Relaxed structures: Ti4Al5

Films of Ti4Al5 with (110) faces were cut to different thicknesses. Each has the bulk's composition, and bare surfaces. Indices refer to the conventional cell of the ordered crystal (I4/mmm). On the cubic axes of the simpler crystal in which Al and Ti aren't told apart, (110) is of the type {100}. The in-plane lattice was held at the bulk's, and all atoms relaxed.

The (110) surface of Ti4Al5 (I4/mmm), 6.1 Å film, relaxed in r2SCAN:
9
Lattice="6.4297 -0.0042 0 -1.1405 3.6601 0 0 0 17.1499" pbc="T T F"
Al 0 0 6.509
Ti 3.962 1.235 6.668
Ti 1.327 2.421 6.668
Al 1.988 0.62 8.575
Al -0.57 1.83 8.575
Al 3.301 3.036 8.575
Ti 3.962 1.235 10.482
Ti 1.327 2.421 10.482
Al 0 0 10.641

The (110) surface of Ti4Al5 (I4/mmm), 6.1 Å film, relaxed in PBEsol:
9
Lattice="6.4026 0.0001 0 -1.1333 3.637 0 0 0 17.1499" pbc="T T F"
Al 0 0 6.489
Ti 3.939 1.227 6.68
Ti 1.33 2.41 6.68
Al 1.981 0.617 8.575
Al -0.567 1.818 8.575
Al 3.288 3.02 8.575
Ti 3.939 1.227 10.47
Ti 1.33 2.41 10.47
Al 0 0 10.661

The (110) surface of Ti4Al5 (I4/mmm), 12.2 Å film, relaxed in r2SCAN:
18
Lattice="6.4297 -0.0042 0 -1.1405 3.6601 0 0 0 23.2625" pbc="T T F"
Al 0 0 6.489
Ti 3.957 1.233 6.673
Ti 1.332 2.423 6.673
Al 1.982 0.618 8.557
Al -0.57 1.83 8.557
Al 3.307 3.038 8.557
Al 0 0 10.65
Ti 3.965 1.236 10.552
Ti 1.324 2.42 10.552
Al -0.57 1.83 12.613
Ti 1.894 0.59 12.711
Ti 3.395 3.066 12.711
Al 0 0 14.706
Al 3.877 1.208 14.705
Al 1.412 2.448 14.705
Ti 1.902 0.593 16.589
Ti 3.387 3.063 16.589
Al -0.57 1.83 16.773

The (110) surface of Ti4Al5 (I4/mmm), 12.2 Å film, relaxed in PBEsol:
18
Lattice="6.4026 0.0001 0 -1.1333 3.637 0 0 0 23.2625" pbc="T T F"
Al 0 0 6.486
Ti 3.933 1.225 6.698
Ti 1.337 2.412 6.698
Al 1.976 0.616 8.574
Al -0.567 1.818 8.566
Al 3.293 3.021 8.574
Ti 3.944 1.229 10.565
Ti 1.326 2.408 10.565
Al 0 0 10.656
Al -0.567 1.818 12.607
Ti 1.892 0.59 12.698
Ti 3.377 3.047 12.698
Al 0 0 14.697
Al 3.86 1.203 14.688
Al 1.409 2.434 14.688
Ti 1.903 0.593 16.565
Ti 3.366 3.044 16.565
Al -0.567 1.818 16.777

The (110) surface of Ti4Al5 (I4/mmm), 18.3 Å film, relaxed in r2SCAN:
27
Lattice="6.4297 -0.0042 0 -1.1405 3.6601 0 0 0 29.375" pbc="T T F"
Al 0 0 6.478
Ti 3.958 1.233 6.662
Ti 1.331 2.423 6.662
Al 1.981 0.617 8.546
Al -0.57 1.83 8.547
Al 3.308 3.038 8.546
Ti 3.965 1.236 10.536
Ti 1.324 2.42 10.536
Al 0 0 10.637
Al -0.57 1.83 12.605
Ti 1.881 0.586 12.713
Ti 3.408 3.07 12.713
Al 0 0 14.688
Al 3.871 1.206 14.688
Al 1.418 2.45 14.688
Ti 1.881 0.586 16.662
Ti 3.408 3.07 16.662
Al -0.57 1.83 16.77
Al 0 0 18.738
Ti 3.965 1.236 18.839
Ti 1.324 2.42 18.839
Al 1.981 0.617 20.829
Al -0.57 1.83 20.828
Al 3.308 3.038 20.829
Ti 3.958 1.233 22.713
Ti 1.331 2.423 22.713
Al 0 0 22.897

The (110) surface of Ti4Al5 (I4/mmm), 18.3 Å film, relaxed in PBEsol:
27
Lattice="6.4026 0.0001 0 -1.1333 3.637 0 0 0 29.375" pbc="T T F"
Al 0 0 6.485
Ti 3.934 1.226 6.699
Ti 1.335 2.411 6.699
Al 1.975 0.616 8.574
Al -0.567 1.818 8.566
Al 3.294 3.021 8.574
Ti 3.943 1.229 10.559
Ti 1.326 2.408 10.559
Al 0 0 10.654
Al -0.567 1.818 12.612
Ti 1.883 0.587 12.71
Ti 3.386 3.05 12.71
Al 0 0 14.688
Al 3.854 1.201 14.688
Al 1.415 2.436 14.688
Ti 1.883 0.587 16.665
Ti 3.386 3.05 16.665
Al -0.567 1.818 16.763
Al 0 0 18.721
Ti 3.943 1.229 18.816
Ti 1.326 2.408 18.816
Al 1.975 0.616 20.801
Al -0.567 1.818 20.809
Al 3.294 3.021 20.801
Ti 3.934 1.226 22.676
Ti 1.335 2.411 22.676
Al 0 0 22.89
